Relaxed structures: Sr3Mg9Zn2

One point defect at a time was put into Sr3Mg9Zn2: Mg-on-Zn antisite; Sr vacancy (17-fold site). The perfect cell has 42 atoms. Its lattice was held, and the atoms relaxed.

Sr3Mg9Zn2 (Immm), relaxed in r2SCAN:
{"group": "Immm", "cell": {"a": 4.906, "b": 11.066, "c": 14.194}, "sites": [["Mg", "2d", 0, 0.5, 0], ["Mg", "8l", 0, 0.2787, 0.1108], ["Mg", "8l", 0, 0.3509, 0.3244], ["Sr", "2a", 0, 0, 0], ["Sr", "4i", 0, 0, 0.3172], ["Zn", "4h", 0, 0.2218, 0.5]]}

Sr3Mg9Zn2 (Immm), relaxed in PBEsol:
{"group": "Immm", "cell": {"a": 4.891, "b": 10.983, "c": 13.974}, "sites": [["Mg", "2d", 0, 0.5, 0], ["Mg", "8l", 0, 0.2796, 0.1145], ["Mg", "8l", 0, 0.3552, 0.3298], ["Sr", "2a", 0, 0, 0], ["Sr", "4i", 0, 0, 0.3152], ["Zn", "4h", 0, 0.211, 0.5]]}

A neutral Mg-on-Zn antisite in Sr3Mg9Zn2 (Immm), 42-atom cell, relaxed in r2SCAN:
{"group": "Imm2", "cell": {"a": 14.194, "b": 14.719, "c": 11.066}, "sites": [["Mg", "2a", 0, 0, 0.5012], ["Mg", "2b", 0, 0.5, 0.2864], ["Mg", "4c", 0.1094, 0, 0.7225], ["Mg", "4c", 0.1103, 0, 0.2804], ["Mg", "4c", 0.1761, 0.5, 0.8489], ["Mg", "4c", 0.1824, 0.5, 0.1475], ["Mg", "4d", 0, 0.3358, 0.4962], ["Mg", "8e", 0.1106, 0.333, 0.7201], ["Mg", "8e", 0.1164, 0.3281, 0.2773], ["Mg", "8e", 0.1725, 0.1668, 0.8527], ["Mg", "8e", 0.1749, 0.1639, 0.1479], ["Sr", "2a", 0, 0, 0.0019], ["Sr", "4c", 0.1873, 0.5, 0.5016], ["Sr", "4d", 0, 0.3347, 0.0007], ["Sr", "8e", 0.1829, 0.1671, 0.5009], ["Zn", "2b", 0, 0.5, 0.718], ["Zn", "4d", 0, 0.1657, 0.2801], ["Zn", "4d", 0, 0.1672, 0.7204]]}

A neutral Mg-on-Zn antisite in Sr3Mg9Zn2 (Immm), 42-atom cell, relaxed in PBEsol:
{"group": "Imm2", "cell": {"a": 13.974, "b": 14.672, "c": 10.983}, "sites": [["Mg", "2a", 0, 0, 0.5002], ["Mg", "2b", 0, 0.5, 0.2977], ["Mg", "4c", 0.1133, 0, 0.7202], ["Mg", "4c", 0.1152, 0, 0.2821], ["Mg", "4c", 0.1684, 0.5, 0.8528], ["Mg", "4c", 0.1766, 0.5, 0.1422], ["Mg", "4d", 0, 0.3289, 0.4964], ["Mg", "8e", 0.1153, 0.3328, 0.7186], ["Mg", "8e", 0.1238, 0.3293, 0.2805], ["Mg", "8e", 0.1618, 0.1666, 0.858], ["Mg", "8e", 0.1662, 0.1646, 0.1433], ["Sr", "2a", 0, 0, 0.0028], ["Sr", "4c", 0.1911, 0.5, 0.5035], ["Sr", "4d", 0, 0.3375, 0.004], ["Sr", "8e", 0.1878, 0.1667, 0.5001], ["Zn", "2b", 0, 0.5, 0.7015], ["Zn", "4d", 0, 0.167, 0.2968], ["Zn", "4d", 0, 0.1674, 0.6998]]}

A neutral Sr vacancy (17-fold site) in Sr3Mg9Zn2 (Immm), 42-atom cell, relaxed in r2SCAN:
{"group": "Imm2", "cell": {"a": 11.066, "b": 14.719, "c": 14.194}, "sites": [["Mg", "2a", 0, 0, 0.4968], ["Mg", "4c", 0.1531, 0, 0.1761], ["Mg", "4c", 0.16, 0, 0.8179], ["Mg", "4c", 0.2212, 0, 0.3881], ["Mg", "4c", 0.2243, 0, 0.6052], ["Mg", "4d", 0, 0.3987, 0.5482], ["Mg", "8e", 0.1505, 0.3331, 0.8114], ["Mg", "8e", 0.1506, 0.3359, 0.1824], ["Mg", "8e", 0.2025, 0.331, 0.3993], ["Mg", "8e", 0.2348, 0.3291, 0.6076], ["Sr", "2b", 0, 0.5, 0.3177], ["Sr", "2b", 0, 0.5, 0.9968], ["Sr", "4d", 0, 0.1654, 0.3196], ["Sr", "4d", 0, 0.1672, 0.9868], ["Sr", "4d", 0, 0.1683, 0.6645], ["Zn", "4c", 0.2263, 0.5, 0.5002], ["Zn", "8e", 0.2477, 0.1629, 0.4967]]}

A neutral Sr vacancy (17-fold site) in Sr3Mg9Zn2 (Immm), 42-atom cell, relaxed in PBEsol:
{"group": "Imm2", "cell": {"a": 10.983, "b": 14.672, "c": 13.974}, "sites": [["Mg", "2b", 0, 0.5, 0.4924], ["Mg", "4c", 0.1468, 0.5, 0.1718], ["Mg", "4c", 0.1591, 0.5, 0.8185], ["Mg", "4c", 0.2226, 0.5, 0.6044], ["Mg", "4c", 0.2231, 0.5, 0.3828], ["Mg", "4d", 0, 0.1006, 0.5617], ["Mg", "8e", 0.1459, 0.1679, 0.8112], ["Mg", "8e", 0.1468, 0.1606, 0.1823], ["Mg", "8e", 0.1989, 0.1699, 0.4001], ["Mg", "8e", 0.2394, 0.1726, 0.6097], ["Sr", "2a", 0, 0, 0.3254], ["Sr", "2a", 0, 0, 0.9964], ["Sr", "4d", 0, 0.3317, 0.984], ["Sr", "4d", 0, 0.3319, 0.6609], ["Sr", "4d", 0, 0.3345, 0.317], ["Zn", "4c", 0.2238, 0, 0.5006], ["Zn", "8e", 0.2468, 0.3381, 0.4957]]}
